Relaxed structures: InGa3As3Sb

One point defect at a time was put into InGa3As3Sb: Ga vacancy (next to 2 As and 2 Sb); Cu interstitial. The perfect cell has 32 atoms. Its lattice was held, and the atoms relaxed.

InGa3As3Sb (Amm2), relaxed in r2SCAN:
{"group": "Amm2", "cell": {"a": 4.166, "b": 8.344, "c": 11.794}, "sites": [["As", "2a", 0, 0, 0.3647], ["As", "4e", 0.5, 0.2408, 0.1296], ["Ga", "2b", 0.5, 0, 0.0096], ["Ga", "4d", 0, 0.2408, 0.2459], ["In", "2b", 0.5, 0, 0.4995], ["Sb", "2a", 0, 0, 0.8752]]}

A neutral Ga vacancy (next to 2 As and 2 Sb) in InGa3As3Sb (Amm2), 32-atom cell, relaxed in r2SCAN:
{"group": "Imm2", "cell": {"a": 8.344, "b": 16.666, "c": 11.794}, "sites": [["As", "4c", 0.2235, 0.5, 0.8789], ["As", "4c", 0.2396, 0, 0.8732], ["As", "4d", 0, 0.1225, 0.6342], ["As", "4d", 0, 0.3743, 0.6357], ["As", "8e", 0.2432, 0.251, 0.8682], ["Ga", "2a", 0, 0, 0.9933], ["Ga", "4d", 0, 0.2587, 0.987], ["Ga", "8e", 0.2399, 0.3791, 0.7572], ["Ga", "8e", 0.2422, 0.123, 0.7528], ["In", "2a", 0, 0, 0.4912], ["In", "2b", 0, 0.5, 0.5028], ["In", "4d", 0, 0.2488, 0.5017], ["Sb", "4d", 0, 0.1298, 0.1261], ["Sb", "4d", 0, 0.3979, 0.1181]]}

A neutral Ga vacancy (next to 2 As and 2 Sb) in InGa3As3Sb (Amm2), 32-atom cell, relaxed in PBEsol:
{"group": "Imm2", "cell": {"a": 8.327, "b": 16.613, "c": 11.775}, "sites": [["As", "4c", 0.2165, 0.5, 0.8853], ["As", "4c", 0.2408, 0, 0.8715], ["As", "4d", 0, 0.1224, 0.6336], ["As", "4d", 0, 0.3744, 0.6365], ["As", "8e", 0.2431, 0.2501, 0.8681], ["Ga", "2a", 0, 0, 0.9923], ["Ga", "4d", 0, 0.2566, 0.9884], ["Ga", "8e", 0.2387, 0.3797, 0.7599], ["Ga", "8e", 0.2453, 0.123, 0.75], ["In", "2a", 0, 0, 0.4904], ["In", "2b", 0, 0.5, 0.5026], ["In", "4d", 0, 0.2489, 0.5015], ["Sb", "4d", 0, 0.1283, 0.1286], ["Sb", "4d", 0, 0.3986, 0.1109]]}

A neutral Cu interstitial in InGa3As3Sb (Amm2), 32-atom cell, relaxed in r2SCAN:
33
Lattice="0 -8.3442 0 8.3329 -4.1721 5.8971 -8.3329 4.1721 5.8971" pbc="T T T"
As 2.009 -6.355 1.561
As -2.146 -6.35 1.57
As -2.146 -1.994 1.57
As 2.009 -1.989 1.561
Ga 4.07 -10.362 2.937
Ga -0.065 -6.333 2.928
Ga 4.07 -6.327 2.937
Ga -0.065 -2.011 2.928
As -4.241 0 4.319
As -0.052 0 4.319
As 4.051 -8.344 4.37
Sb -4.236 -4.172 4.45
Sb -0.057 -4.172 4.45
Sb 4.113 -4.172 4.461
In -2.146 0 5.89
In 1.956 -8.344 5.989
In 6.187 -8.344 5.984
Ga -6.315 -4.172 6.025
Ga -2.146 -4.172 6.016
Ga 2.022 -4.172 6.025
Ga 6.187 -4.172 6.044
In -6.249 0 5.989
As -2.146 -6.178 7.46
As 2.031 -6.161 7.458
As -2.146 -2.167 7.46
As 2.031 -2.183 7.458
Ga -0.03 -6.19 8.834
Ga 4.105 -6.183 8.825
Ga -0.03 -2.155 8.834
Ga 4.105 -2.161 8.825
Cu -2.146 -4.173 9.007
As -0.01 -4.172 10.267
Sb -0.073 0 10.358

A neutral Cu interstitial in InGa3As3Sb (Amm2), 32-atom cell, relaxed in PBEsol:
33
Lattice="0 -8.3272 0 8.3066 -4.1636 5.8873 -8.3066 4.1636 5.8873" pbc="T T T"
As -2.14 -6.331 1.565
As 2.004 -6.342 1.561
As -2.14 -1.996 1.566
As 2.004 -1.985 1.561
Ga 4.063 -10.341 2.934
Ga -0.066 -6.313 2.923
Ga 4.063 -6.314 2.934
Ga -0.066 -2.014 2.924
As -4.234 0 4.308
As -0.045 0 4.308
As 4.036 -8.327 4.365
Sb -4.221 -4.164 4.447
Sb -0.058 -4.164 4.447
Sb 4.104 -4.164 4.453
In -2.14 0 5.865
In 1.948 -8.327 5.987
In 6.167 -8.327 5.964
Ga -6.298 -4.164 6.014
Ga -2.14 -4.163 6.017
Ga 2.018 -4.164 6.014
Ga 6.167 -4.164 6.038
In -6.227 0 5.987
As -2.14 -6.176 7.446
As 2.023 -6.148 7.448
As -2.14 -2.151 7.446
As 2.023 -2.179 7.448
Ga -0.035 -6.177 8.821
Ga 4.094 -6.178 8.811
Ga -0.036 -2.15 8.821
Ga 4.094 -2.15 8.811
Cu -2.14 -4.164 8.975
As -0.008 -4.164 10.252
Sb -0.076 0 10.341
